H2Hg2SiO5 (Imm2)

This crystal was derived from H2Zn2SiO5 (Imm2) by replacing Zn by Hg.

How was it computed?
The geometry is from r2SCAN (VASP, 520 eV cutoff) under symmetry constraints. Single-point runs followed with the hybrid HSE06@PBE (GPAW). Values from PBEsol (VASP) follow a separate relaxation.

Computing times, on virtual CPUs of a shared Intel Xeon server
Method | k-points | One run
r2SCAN (VASP) | 5×5×5 | not given
r2SCAN (GPAW) | 5×5×5 | 47 min on 8 CPUs
PBEsol (VASP) | 5×5×5 | not given
revTPSS (VASP) | 5×5×5 | not given
HSE06@PBE (GPAW) | 3×3×3 | 9.8 min on 8 CPUs
One run is the wall time to compute the 20-atom cell from scratch, at fixed geometry with those k-points, plus any analysis of its bands, orbitals and charges, which differs between methods.

A machine-learned potential finds that this structure, once disturbed, distorts and gains at least 35 meV per atom. Spin-orbit coupling is left out of the properties listed below, though the crystal holds Hg.

Where are the atoms?
data_H2Hg2SiO5
_symmetry_space_group_name_H-M 'Imm2'
_symmetry_Int_Tables_number 44
_cell_length_a 8.478
_cell_length_b 12.367
_cell_length_c 5.498
_cell_angle_alpha 90
_cell_angle_beta 90
_cell_angle_gamma 90
loop_
_atom_site_label
_atom_site_fract_x
_atom_site_fract_y
_atom_site_fract_z
H1 0.1105 0 0.3058
H2 0.0898 0 0.8735
O1 0.1627 0.3217 0.3814
O2 0 0.3456 0.7877
O3 0.1694 0 0.4573
O4 0 0.5 0.4333
O5 0 0 0.9829
Si1 0 0.3714 0.4984
Hg1 0.262 0.1644 0.4766

What does the calculation predict?
Band gap (eV): r2SCAN gives 1.22, HSE06@PBE gives 2.38, PBEsol gives 0.88
Formation energy (eV/atom): r2SCAN gives −1.279, PBEsol gives −1.240
Volume per atom (Å³): r2SCAN gives 14.41, PBEsol gives 14.50
Harmonic-mean electron mass (m_e): r2SCAN gives 0.360, PBEsol gives 0.312

In r2SCAN the gap is indirect; the valence edge is mainly O p and Hg d; the conduction edge is mainly Hg s and O s. In GPAW, r2SCAN gives a band gap of 1.32 eV.

What is known of its stability?
At 0 K, the machine-learned potential MACE-MPA-0 finds it unstable, with imaginary vibration at the zone centre (down to 102i cm⁻¹).